Tetragonal VCrPt6 from first principles

The starting structure is a calculated one from the Alexandria database (agm005756613).

The geometry is from PBEsol (VASP, 500 eV cutoff) under symmetry constraints. Values from the machine-learned potential SevenNet-l3i5 follow a separate relaxation.

Computing times, on virtual CPUs of a shared Intel Xeon server
Method | k-points | One run
PBEsol (VASP) | 9×9×5 | not given
r2SCAN (VASP) | 9×9×5 | not given
SevenNet-l3i5 | n/a | under 1 s on 1 CPU
PBEsol+DMFT (w2dynamics) | 10×10×6 | 12 min on 8 CPUs
One run is the wall time to compute the 8-atom cell from scratch, at fixed geometry with those k-points, plus any analysis of its bands, orbitals and charges, which differs between methods. DMFT's k-points and times are for primitive cells, which can have fewer atoms, and one run covers its bands and all the iterations of its loop.

The anisotropy is the energy with the spins across an axis, as a mean over such directions, less that with them along it. Here that axis is the crystal's main axis of symmetry. It is the spin-orbit part alone, with no dipolar or shape energy, for a perfectly ordered crystal at 0 K, from the magnetic force theorem on a finer k-mesh than the one listed (in the first method, 17×17×8). In tests on 17 metals, PBEsol gave the measured sign for 16, but came within a factor of two for only 10. Bulk VCrPt6 was computed with parallel spins. At its relaxed geometry under PBEsol, one antiparallel start ends about 40 meV per magnetic atom higher, and no other order was tried.

data_VCrPt6
_symmetry_space_group_name_H-M 'P4/mmm'
_symmetry_Int_Tables_number 123
_cell_length_a 3.864
_cell_length_b 3.864
_cell_length_c 7.734
_cell_angle_alpha 90
_cell_angle_beta 90
_cell_angle_gamma 90
loop_
_atom_site_label
_atom_site_fract_x
_atom_site_fract_y
_atom_site_fract_z
V1 0 0 0
Cr1 0 0 0.5
Pt1 0.5 0.5 0
Pt2 0.5 0.5 0.5
Pt3 0 0.5 0.2466

Formation energy (eV/atom): PBEsol gives −0.361, SevenNet-l3i5 gives −0.374
Spin moment per atom (μB): PBEsol gives 0.48
Volume per atom (Å³): PBEsol gives 14.44, SevenNet-l3i5 gives 15.11
Magnetocrystalline anisotropy (positive for an easy axis), in meV/atom: PBEsol gives −0.029

It has no band gap in PBEsol, and the states at the Fermi level are mainly Pt d and Cr d. With levels on about a quarter more k-points along each axis than its usual fine mesh, PBEsol gives a magnetocrystalline anisotropy (positive for an easy axis) of −0.040 meV/atom. Dynamical mean-field theory (PBEsol+DMFT in w2dynamics; U = 4.5 eV and J = 0.7 eV on Cr d; U = 4.9 eV and J = 0.64 eV on V d) describes the paramagnet at 600 K. Such results depend on U and J. The paramagnet is a metal whose carriers scatter off the localised d electrons of Cr, so no mass enhancement is given. It has unscreened d moments of up to 3.8 μB.

At 0 K, SevenNet-l3i5 finds no imaginary vibration in a supercell of 32 atoms.